Relaxed structures: TaSiC2

In TaSiC2, every Ta atom was replaced by Ti, Sn or Hf. Each began in the structure of TaSiC2, and the atoms and the lattice relaxed within its symmetry.

TiSiC2 (P3m1), unstable to distortion according to a learned potential, relaxed in r2SCAN (VASP):
{"group": "P3m1", "cell": {"a": 3.039, "c": 17.073}, "sites": [["C", "1a", 0, 0, 0.3395], ["C", "1a", 0, 0, 0.6801], ["C", "1a", 0, 0, 0.8542], ["C", "1a", 0, 0, 0.931], ["C", "1c", "2/3", "1/3", 0.486], ["C", "1c", "2/3", "1/3", 0.6503], ["Si", "1a", 0, 0, 0.2311], ["Si", "1c", "2/3", "1/3", 0.1396], ["Si", "1c", "2/3", "1/3", 0.3793], ["Ti", "1a", 0, 0, 0.5446], ["Ti", "1c", "2/3", "1/3", 0.7712], ["Ti", "1c", "2/3", "1/3", 0.9931]]}

TiSiC2 (P3m1), unstable to distortion according to a learned potential, relaxed in PBEsol (VASP):
{"group": "P3m1", "cell": {"a": 2.993, "c": 17.158}, "sites": [["C", "1a", 0, 0, 0.3404], ["C", "1a", 0, 0, 0.6795], ["C", "1a", 0, 0, 0.8525], ["C", "1a", 0, 0, 0.9291], ["C", "1c", "2/3", "1/3", 0.4873], ["C", "1c", "2/3", "1/3", 0.6504], ["Si", "1a", 0, 0, 0.2328], ["Si", "1c", "2/3", "1/3", 0.1371], ["Si", "1c", "2/3", "1/3", 0.3811], ["Ti", "1a", 0, 0, 0.5464], ["Ti", "1c", "2/3", "1/3", 0.7707], ["Ti", "1c", "2/3", "1/3", 0.9927]]}

TiSiC2 (P3m1), held on the lattice of TaSiC2, relaxed in r2SCAN (VASP):
{"group": "P3m1", "cell": {"a": 3.122, "c": 17.001}, "sites": [["C", "1a", 0, 0, 0.3394], ["C", "1a", 0, 0, 0.6806], ["C", "1a", 0, 0, 0.8535], ["C", "1a", 0, 0, 0.9316], ["C", "1c", "2/3", "1/3", 0.4868], ["C", "1c", "2/3", "1/3", 0.6515], ["Si", "1a", 0, 0, 0.2294], ["Si", "1c", "2/3", "1/3", 0.1414], ["Si", "1c", "2/3", "1/3", 0.3787], ["Ti", "1a", 0, 0, 0.5445], ["Ti", "1c", "2/3", "1/3", 0.7723], ["Ti", "1c", "2/3", "1/3", 0.9904]]}

TiSiC2 (P3m1), held on the lattice of TaSiC2, relaxed in PBEsol (VASP):
{"group": "P3m1", "cell": {"a": 3.077, "c": 17.139}, "sites": [["C", "1a", 0, 0, 0.3409], ["C", "1a", 0, 0, 0.68], ["C", "1a", 0, 0, 0.8522], ["C", "1a", 0, 0, 0.9295], ["C", "1c", "2/3", "1/3", 0.4882], ["C", "1c", "2/3", "1/3", 0.651], ["Si", "1a", 0, 0, 0.2318], ["Si", "1c", "2/3", "1/3", 0.1382], ["Si", "1c", "2/3", "1/3", 0.3808], ["Ti", "1a", 0, 0, 0.5461], ["Ti", "1c", "2/3", "1/3", 0.7708], ["Ti", "1c", "2/3", "1/3", 0.9906]]}
